Relaxed structures: TaNb3O8

Hydrostatic pressure was applied to TaNb3O8. The atoms and the lattice relaxed at each pressure.

TaNb3O8 (C2/m), at 5 GPa, relaxed in PBEsol (Quantum ESPRESSO):
{"group": "C2/m", "cell": {"a": 9.809, "b": 5.721, "c": 4.894, "beta": 90.06}, "sites": [["Nb", "2b", 0, 0.5, 0], ["Nb", "4f", 0.25, 0.25, 0.5], ["O", "4i", 0.1438, 0.5, 0.7132], ["O", "4i", 0.1443, 0, 0.7155], ["O", "8j", 0.1049, 0.2468, 0.2122], ["Ta", "2a", 0, 0, 0]]}

TaNb3O8 (C2/m), at 10 GPa, relaxed in PBEsol (Quantum ESPRESSO):
{"group": "C2/m", "cell": {"a": 9.88, "b": 5.682, "c": 4.777, "beta": 90.08}, "sites": [["Nb", "2b", 0, 0.5, 0], ["Nb", "4f", 0.25, 0.25, 0.5], ["O", "4i", 0.1532, 0.5, 0.7339], ["O", "4i", 0.1537, 0, 0.7362], ["O", "8j", 0.0954, 0.247, 0.2332], ["Ta", "2a", 0, 0, 0]]}

TaNb3O8 (C2/m), at 15 GPa, relaxed in PBEsol (Quantum ESPRESSO):
{"group": "C2/m", "cell": {"a": 9.895, "b": 5.639, "c": 4.668, "beta": 90.1}, "sites": [["Nb", "2b", 0, 0.5, 0], ["Nb", "4f", 0.25, 0.25, 0.5], ["O", "4i", 0.1601, 0.5, 0.7512], ["O", "4i", 0.1606, 0, 0.7534], ["O", "8j", 0.0885, 0.2472, 0.2507], ["Ta", "2a", 0, 0, 0]]}
